Relaxed structures: Hf6C5

In Hf6C5, every Hf atom was replaced by Ti or Zr. Each began in the structure of Hf6C5, and the atoms and the lattice relaxed within its symmetry.

Hf6C5 (C2/m), relaxed in PBEsol (GPAW):
{"group": "C2/m", "cell": {"a": 5.661, "b": 9.786, "c": 5.665, "beta": 109.51}, "sites": [["C", "2d", 0, 0.5, 0.5], ["C", "4g", 0, "1/3", 0], ["C", "4h", 0, 0.1677, 0.5], ["Hf", "4i", 0.2404, 0.5, 0.2608], ["Hf", "8j", 0.2416, 0.3269, 0.7462]]}

Ti6C5 (C2/m), held on the lattice of Hf6C5, relaxed in r2SCAN (VASP):
{"group": "C2/m", "cell": {"a": 5.683, "b": 9.822, "c": 5.683, "beta": 109.55}, "sites": [["C", "2d", 0, 0.5, 0.5], ["C", "4g", 0, 0.3314, 0], ["C", "4h", 0, 0.1651, 0.5], ["Ti", "4i", 0.2244, 0.5, 0.2769], ["Ti", "8j", 0.2245, 0.3132, 0.742]]}

Ti6C5 (C2/m), held on the lattice of Hf6C5, relaxed in PBEsol (GPAW):
{"group": "C2/m", "cell": {"a": 5.661, "b": 9.785, "c": 5.665, "beta": 109.51}, "sites": [["C", "2d", 0, 0.5, 0.5], ["C", "4g", 0, 0.3316, 0], ["C", "4h", 0, 0.1646, 0.5], ["Ti", "4i", 0.2236, 0.5, 0.2765], ["Ti", "8j", 0.2239, 0.3129, 0.741]]}
